Relaxed structures: VZn7

In VZn7, one V atom in 4 was replaced by Cr, Mo or Hf. All runs used one cell of 32 atoms, in which the atoms and the lattice relaxed.

VZn7 (Fm-3m), relaxed in r2SCAN+rVV10:
{"group": "Fm-3m", "cell": {"a": 7.606}, "sites": [["V", "4a", 0, 0, 0], ["Zn", "4b", 0, 0, 0.5], ["Zn", "24d", 0, 0.25, 0.25]]}

Cr substituting for V in VZn7 (Fm-3m), 1 in 4, spin-polarized, relaxed in r2SCAN (doubtful):
{"group": "Pm-3m", "cell": {"a": 7.686}, "sites": [["Cr", "1a", 0, 0, 0], ["V", "3c", 0, 0.5, 0.5], ["Zn", "1b", 0.5, 0.5, 0.5], ["Zn", "3d", 0, 0, 0.5], ["Zn", "12i", 0, 0.2496, 0.2496], ["Zn", "12j", 0.2498, 0.2498, 0.5]]}

Cr substituting for V in VZn7 (Fm-3m), 1 in 4, spin-polarized, relaxed in PBEsol (doubtful):
{"group": "Pm-3m", "cell": {"a": 7.604}, "sites": [["Cr", "1a", 0, 0, 0], ["V", "3c", 0, 0.5, 0.5], ["Zn", "1b", 0.5, 0.5, 0.5], ["Zn", "3d", 0, 0, 0.5], ["Zn", "12i", 0, 0.2492, 0.2492], ["Zn", "12j", 0.2498, 0.2498, 0.5]]}

Cr substituting for V in VZn7 (Fm-3m), 1 in 4, spin-polarized, relaxed in r2SCAN+rVV10 (doubtful):
{"group": "Pm-3m", "cell": {"a": 7.641}, "sites": [["Cr", "1a", 0, 0, 0], ["V", "3c", 0, 0.5, 0.5], ["Zn", "1b", 0.5, 0.5, 0.5], ["Zn", "3d", 0, 0, 0.5], ["Zn", "12i", 0, 0.2498, 0.2498], ["Zn", "12j", 0.2497, 0.2497, 0.5]]}

Mo substituting for V in VZn7 (Fm-3m), 1 in 4, relaxed in r2SCAN:
{"group": "Pm-3m", "cell": {"a": 7.654}, "sites": [["Mo", "1a", 0, 0, 0], ["V", "3c", 0, 0.5, 0.5], ["Zn", "1b", 0.5, 0.5, 0.5], ["Zn", "3d", 0, 0, 0.5], ["Zn", "12i", 0, 0.2516, 0.2516], ["Zn", "12j", 0.2506, 0.2506, 0.5]]}

Mo substituting for V in VZn7 (Fm-3m), 1 in 4, relaxed in PBEsol:
{"group": "Pm-3m", "cell": {"a": 7.62}, "sites": [["Mo", "1a", 0, 0, 0], ["V", "3c", 0, 0.5, 0.5], ["Zn", "1b", 0.5, 0.5, 0.5], ["Zn", "3d", 0, 0, 0.5], ["Zn", "12i", 0, 0.2517, 0.2517], ["Zn", "12j", 0.2506, 0.2506, 0.5]]}

Mo substituting for V in VZn7 (Fm-3m), 1 in 4, relaxed in r2SCAN+rVV10:
{"group": "Pm-3m", "cell": {"a": 7.62}, "sites": [["Mo", "1a", 0, 0, 0], ["V", "3c", 0, 0.5, 0.5], ["Zn", "1b", 0.5, 0.5, 0.5], ["Zn", "3d", 0, 0, 0.5], ["Zn", "12i", 0, 0.2517, 0.2517], ["Zn", "12j", 0.2506, 0.2506, 0.5]]}

Hf substituting for V in VZn7 (Fm-3m), 1 in 4, relaxed in r2SCAN:
{"group": "Pm-3m", "cell": {"a": 7.711}, "sites": [["Hf", "1a", 0, 0, 0], ["V", "3c", 0, 0.5, 0.5], ["Zn", "1b", 0.5, 0.5, 0.5], ["Zn", "3d", 0, 0, 0.5], ["Zn", "12i", 0, 0.2573, 0.2573], ["Zn", "12j", 0.2513, 0.2513, 0.5]]}

Hf substituting for V in VZn7 (Fm-3m), 1 in 4, relaxed in PBEsol:
{"group": "Pm-3m", "cell": {"a": 7.675}, "sites": [["Hf", "1a", 0, 0, 0], ["V", "3c", 0, 0.5, 0.5], ["Zn", "1b", 0.5, 0.5, 0.5], ["Zn", "3d", 0, 0, 0.5], ["Zn", "12i", 0, 0.2573, 0.2573], ["Zn", "12j", 0.2513, 0.2513, 0.5]]}

Hf substituting for V in VZn7 (Fm-3m), 1 in 4, relaxed in r2SCAN+rVV10:
{"group": "Pm-3m", "cell": {"a": 7.677}, "sites": [["Hf", "1a", 0, 0, 0], ["V", "3c", 0, 0.5, 0.5], ["Zn", "1b", 0.5, 0.5, 0.5], ["Zn", "3d", 0, 0, 0.5], ["Zn", "12i", 0, 0.2572, 0.2572], ["Zn", "12j", 0.2513, 0.2513, 0.5]]}
